Crystal record: LaGdCuO4 (I4mm)

The starting structure is that of Gd2CuO4 (I4/mmm), with 1/2 of the Gd replaced by La in one ordered arrangement.

Method
The geometry is from PBE (VASP, 520 eV cutoff) under symmetry constraints. Values from the machine-learned potential MACE-MPA-0 follow a separate relaxation.

Computing times, on virtual CPUs of a shared server
Method | k-points | One run
PBE (VASP) | 9×9×9 | 8.3 min on 16 CPUs
MACE-MPA-0 | n/a | under 1 s on 1 CPU
One run is the wall time to compute the 7-atom cell from scratch, at fixed geometry with those k-points, plus any analysis of its bands, orbitals and charges, which differs between methods.

PBE often misses the gap of magnetic compounds like this one. PBE: Without U the 4f levels lie too near the Fermi level. The spins were started parallel, and another order may lie lower.

Structure
The crystal is tetragonal (I4mm). Its primitive cell in JSON:
{"lattice_angstrom": [[-3.9632, 0.0, 0.0], [0.0, -3.9632, 0.0], [1.9816, 1.9816, 6.1615]], "species": ["O", "O", "O", "O", "Cu", "La", "Gd"], "fractional": [[0.9967, 0.4967, 0.9935], [0.4967, 0.9967, 0.9935], [0.7559, 0.2559, 0.5118], [0.2559, 0.7559, 0.5118], [0.9939, 0.9939, 0.9877], [0.6503, 0.6503, 0.3007], [0.3505, 0.3505, 0.7011]]}

Stability
At 0 K, MACE-MPA-0 finds no imaginary vibration in a supercell of 56 atoms.

Properties
Property | Method and value
Formation energy (eV/atom) | PBE gives −2.646, MACE-MPA-0 gives −2.787
Spin moment per atom (μB) | PBE gives 0.99
Volume per atom (Å³) | PBE gives 13.83, MACE-MPA-0 gives 13.79
Bulk modulus (GPa) | MACE-MPA-0 gives 136

It has no band gap in PBE, and the states at the Fermi level are mainly Cu d and O p.